Relaxed structures: Mo3S4Se2

Biaxial strain was applied to a sheet of Mo3S4Se2 in its plane. Positive strain is tensile. Only the atoms relaxed in the strained cells.

A sheet of Mo3S4Se2, -1% biaxial strain in its plane, relaxed in LDA:
9
Lattice="8.2713 0.0002 0 -0.5916 3.0719 0 0 0 16.2819" pbc="T T F"
Se 0.619 1.712 6.495
Se 5.882 2.726 6.501
S 3.543 0.682 6.68
Mo 0 0 8.197
Mo 5.301 1.021 8.223
Mo 2.378 2.051 8.227
S 0.583 1.705 9.74
S 5.914 2.732 9.747
S 3.545 0.683 9.787

A sheet of Mo3S4Se2, -0.5% biaxial strain in its plane, relaxed in LDA:
9
Lattice="8.3131 0.0002 0 -0.5946 3.0874 0 0 0 16.2819" pbc="T T F"
Se 0.622 1.721 6.501
Se 5.912 2.74 6.508
S 3.56 0.686 6.686
Mo 0.001 0 8.197
Mo 5.327 1.026 8.222
Mo 2.391 2.061 8.227
S 0.587 1.714 9.734
S 5.943 2.746 9.741
S 3.562 0.686 9.782

A sheet of Mo3S4Se2, +0.5% biaxial strain in its plane, relaxed in LDA:
9
Lattice="8.3967 0.0002 0 -0.6006 3.1184 0 0 0 16.2819" pbc="T T F"
Se 0.627 1.738 6.513
Se 5.972 2.767 6.52
S 3.596 0.693 6.696
Mo 0.001 0 8.197
Mo 5.379 1.036 8.222
Mo 2.416 2.082 8.227
S 0.594 1.731 9.722
S 6.002 2.773 9.729
S 3.598 0.693 9.771

A sheet of Mo3S4Se2, +1% biaxial strain in its plane, relaxed in LDA:
9
Lattice="8.4384 0.0002 0 -0.6036 3.1339 0 0 0 16.2819" pbc="T T F"
Se 0.63 1.747 6.52
Se 6.001 2.781 6.526
S 3.614 0.696 6.701
Mo 0.001 0 8.198
Mo 5.405 1.041 8.222
Mo 2.429 2.093 8.226
S 0.598 1.74 9.717
S 6.031 2.787 9.723
S 3.616 0.696 9.766
